Relaxed structures: YFe2BSi

One point defect at a time was put into YFe2BSi: B vacancy; Si-on-B antisite; Fe vacancy. The perfect cell has 25 atoms. Its lattice was held, and the atoms relaxed.

A neutral B vacancy in YFe2BSi (I4mm), 25-atom cell, spin-polarized, relaxed in r2SCAN:
{"group": "I4", "cell": {"a": 8.193, "c": 9.959}, "sites": [["B", "8c", 0.1031, 0.6984, 0.8973], ["Fe", "4b", 0, 0.5, 0.2662], ["Fe", "8c", 0.0996, 0.2058, 0.7695], ["Fe", "8c", 0.1019, 0.2042, 0.2615], ["Si", "2a", 0, 0, 0.6352], ["Si", "8c", 0.0997, 0.6992, 0.1139], ["Y", "2a", 0, 0, 0], ["Y", "8c", 0.0982, 0.7025, 0.5013]]}

A neutral B vacancy in YFe2BSi (I4mm), 25-atom cell, spin-polarized, relaxed in PBEsol (doubtful: it relaxed to a cell whose proportions differ from the given one's by over 8%):
{"group": "I4", "cell": {"a": 8.297, "c": 9.325}, "sites": [["B", "8c", 0.0994, 0.6978, 0.8704], ["Fe", "4b", 0, 0.5, 0.2693], ["Fe", "8c", 0.0955, 0.1904, 0.2667], ["Fe", "8c", 0.1044, 0.2027, 0.771], ["Si", "2a", 0, 0, 0.6482], ["Si", "8c", 0.1, 0.6959, 0.1299], ["Y", "2a", 0, 0, 0.9958], ["Y", "8c", 0.1012, 0.6994, 0.5017]]}

A neutral Si-on-B antisite in YFe2BSi (I4mm), 25-atom cell, spin-polarized, relaxed in r2SCAN:
{"group": "I4", "cell": {"a": 8.193, "c": 9.959}, "sites": [["B", "8c", 0.1, 0.7012, 0.8972], ["Fe", "4b", 0, 0.5, 0.2659], ["Fe", "8c", 0.0939, 0.2032, 0.7678], ["Fe", "8c", 0.1094, 0.2172, 0.2603], ["Si", "2a", 0, 0, 0.3844], ["Si", "2a", 0, 0, 0.6235], ["Si", "8c", 0.1013, 0.6995, 0.1157], ["Y", "2a", 0, 0, 0.0026], ["Y", "8c", 0.101, 0.696, 0.5011]]}

A neutral Si-on-B antisite in YFe2BSi (I4mm), 25-atom cell, spin-polarized, relaxed in PBEsol (doubtful: it relaxed to a cell whose proportions differ from the given one's by over 8%):
{"group": "I4", "cell": {"a": 8.297, "c": 9.325}, "sites": [["B", "8c", 0.0972, 0.7025, 0.8762], ["Fe", "4b", 0, 0.5, 0.2689], ["Fe", "8c", 0.0995, 0.2008, 0.7705], ["Fe", "8c", 0.1073, 0.2164, 0.2627], ["Si", "2a", 0, 0, 0.3688], ["Si", "2a", 0, 0, 0.6388], ["Si", "8c", 0.1015, 0.6996, 0.1299], ["Y", "2a", 0, 0, 0.0057], ["Y", "8c", 0.0999, 0.6969, 0.5006]]}

A neutral Fe vacancy in YFe2BSi (I4mm), 25-atom cell, spin-polarized, relaxed in r2SCAN:
24
Lattice="-1.8321 5.4963 -4.9796 -5.4963 -1.8321 -4.9796 -5.4963 -1.8321 4.9796" pbc="T T T"
Fe -5.578 3.634 -7.673
Fe -7.342 1.836 -7.609
Y -5.496 1.832 -5.036
Y -9.115 1.81 -4.891
B -3.838 -0.006 -3.953
B -7.155 3.67 -3.953
B -10.993 0 -3.912
B -7.323 -0.006 -3.688
B -3.67 3.671 -3.688
Fe -3.797 1.802 -2.685
Fe -7.196 1.862 -2.685
Fe -7.328 -1.832 -2.578
Fe -9.147 -0.004 -2.629
Fe -5.496 -0.03 -2.63
Fe -5.497 3.694 -2.63
Si -1.851 1.689 -1.455
Si -9.142 1.975 -1.455
Si -9.152 -1.843 -1.121
Si -5.505 -1.821 -1.121
Si -5.496 1.832 -1.122
Y -3.601 0.004 -0.005
Y -0.064 -0.004 -0.005
Y -7.374 0.022 0.088
Fe -5.415 0.03 2.286

A neutral Fe vacancy in YFe2BSi (I4mm), 25-atom cell, spin-polarized, relaxed in PBEsol (doubtful: it relaxed to a cell whose proportions differ from the given one's by over 8%):
24
Lattice="-1.8553 5.5659 -4.6626 -5.5659 -1.8553 -4.6626 -5.5659 -1.8553 4.6626" pbc="T T T"
Fe -5.632 3.737 -7.23
Fe -7.423 1.839 -7.136
Y -5.566 1.855 -4.752
Y -9.23 1.845 -4.615
B -3.892 0.004 -3.559
B -7.24 3.707 -3.559
B -11.132 0 -3.425
B -7.42 -0.015 -3.244
B -3.712 3.725 -3.244
Fe -9.275 0.017 -2.473
Fe -5.564 0.003 -2.459
Fe -3.807 1.823 -2.538
Fe -7.325 1.888 -2.538
Fe -5.567 3.707 -2.459
Fe -7.421 -1.855 -2.393
Si -1.858 1.665 -1.541
Si -9.274 2.046 -1.541
Si -9.302 -1.87 -1.186
Si -5.541 -1.841 -1.186
Si -5.566 1.855 -1.154
Y -7.468 0.01 0.047
Y -3.646 0.004 0.011
Y -0.065 -0.004 0.011
Fe -5.5 -0.026 2.095
